Trigonal Al8P4As3Sb from first principles

This crystal was derived from In8P4As3Sb (P3m1; itself made from InP by substitution) by replacing In by Al.

We optimised the atoms and lattice with plane-wave r2SCAN in VASP, keeping the symmetry. We then ran the hybrid HSE06 (VASP) on the result. For comparison we relaxed it with PBEsol (VASP).

Computing times, on virtual CPUs of a shared Intel Xeon server
Method | k-points | One run
r2SCAN (VASP) | 7×7×1 | not given
r2SCAN (GPAW) | 7×7×1 | 8.7 min on 8 CPUs
PBEsol (VASP) | 7×7×1 | not given
SCAN (GPAW) | 7×7×1 | 8.7 min on 4 CPUs
TASK (GPAW) | 7×7×1 | 5.1 min on 2 CPUs
r2SCANh (VASP) | 4×4×1 | not given
HSE06 (VASP) | 4×4×1 | not given
One run is the wall time to compute the 16-atom cell from scratch, at fixed geometry with those k-points, plus any analysis of its bands, orbitals and charges, which differs between methods.

Spin-orbit coupling is left out of the properties listed below, though the crystal holds Sb. The formation energy's elemental references include orthorhombic P.

The crystal is trigonal (P3m1). Its primitive cell in fractional coordinates:
a, b, c = 3.973, 3.973, 26.194 Å; α, β, γ = 90°, 90°, 120°
P 0.3333 0.6667 0.0966
P 0.3333 0.6667 0.3423
P 0.6667 0.3333 0.7142
P 0.6667 0.3333 0.9771
As 0.6667 0.3333 0.2191
As 0.6667 0.3333 0.4648
As 0.3333 0.6667 0.5909
Al 0.6667 0.3333 0.125
Al 0.3333 0.6667 0.0055
Al 0.6667 0.3333 0.3706
Al 0.3333 0.6667 0.2514
Al 0.6667 0.3333 0.6233
Al 0.3333 0.6667 0.4969
Al 0.6667 0.3333 0.8866
Al 0.3333 0.6667 0.7422
Sb 0.3333 0.6667 0.8436

At 0 K, the machine-learned potential MACE-MPA-0 finds no imaginary vibration in a supercell of 64 atoms.

Property | r2SCAN | HSE06 | PBEsol
Band gap (eV) | 0.61 | 0.94 | 0.24
Formation energy (eV/atom) | −0.599 | n/a | −0.426
Volume per atom (Å³) | 22.38 | n/a | 22.36
Harmonic-mean electron mass (m_e) | 0.390 | n/a | n/a

In r2SCAN the gap is indirect; the valence edge is mainly Sb p. TASK in the program GPAW disagrees on the band gap, giving 1.20 eV.